ScCu2TaO6 (R3)

This crystal was modelled from ScNi2TaO6 (R3) by replacing Ni by Cu.

How was it computed?
The geometry is from PBEsol (our DFT code, 420 eV cutoff) under symmetry constraints. Values from the machine-learned potential PET-OMat-S and r2SCAN (our DFT code) follow a separate relaxation.

Computing times, on virtual CPUs of a shared AMD EPYC server
Method | k-points | One run
PBEsol (our DFT code) | 8×8×8 | 2.7 min on 1 CPU
r2SCAN (our DFT code) | 8×8×8 | 2.2 min on 1 CPU
MGGAC (VASP) | 8×8×8 | not given
PET-OMat-S | n/a | under 1 s on 1 CPU
PBEsol+DMFT (w2dynamics) | 8×8×8 | not given
One run is the wall time to compute the 10-atom cell from scratch, at fixed geometry with those k-points, plus any analysis of its bands, orbitals and charges, which differs between methods. DMFT's k-points and times are for primitive cells, which can have fewer atoms, and one run covers its bands and all the iterations of its loop.

A machine-learned potential finds that this structure, once disturbed, distorts and gains at least 8 meV per atom. PBEsol often misses the gap of magnetic compounds like this one. The density of states is a broadened average over interpolated bands, and can be 20% or more from the value at the Fermi level itself. Bulk ScCu2TaO6 was computed with one antiparallel order, which can lower its symmetry. At its relaxed geometry under PBEsol, the parallel order ends within 15 meV per magnetic atom, so the true order is left open.

Where are the atoms?
The crystal is trigonal (R3). Its primitive cell in POSCAR format:
ScCu2TaO6
1.0
2.5685 1.4829 4.7303
-2.5685 1.4829 4.7303
0 -2.9658 4.7303
O Sc Cu Ta
6 1 2 1
Direct
0.0753 0.4173 0.7057
0.4173 0.7057 0.0753
0.7057 0.0753 0.4173
0.8958 0.5979 0.1951
0.5979 0.1951 0.8958
0.1951 0.8958 0.5979
0.2969 0.2969 0.2969
0.0005 0.0005 0.0005
0.5018 0.5018 0.5018
0.7987 0.7987 0.7987

What is known of its stability?
At 0 K, PBEsol finds no imaginary vibration at the zone centre, though r2SCAN finds it unstable, with imaginary vibration at the zone centre (down to 1754i cm⁻¹).

What does the calculation predict?
Property | Method and value
Spin moment per atom (μB) | r2SCAN gives 0.05
Volume per atom (Å³) | PET-OMat-S gives 11.25
Density of states at E_F (states/eV per atom) | r2SCAN gives 0.72

The hybrid HSE06 in our DFT code has no result, as its electronic state failed the program's own checks. The hybrid HSE12s in our DFT code has no result, as its electronic state failed the program's own checks. Dynamical mean-field theory (PBEsol+DMFT in w2dynamics; U = 9.4 eV and J = 0.98 eV on Cu d; a static U of 8 eV on O p) describes the paramagnet at 600 K. Such results depend on U and J, and a gap is typically 0.6 eV off. The paramagnet is an insulator, whose states are 50% Cu d just below the gap and 81% just above. It has a gap of about 3.2 eV and unscreened d moments of up to 0.9 μB.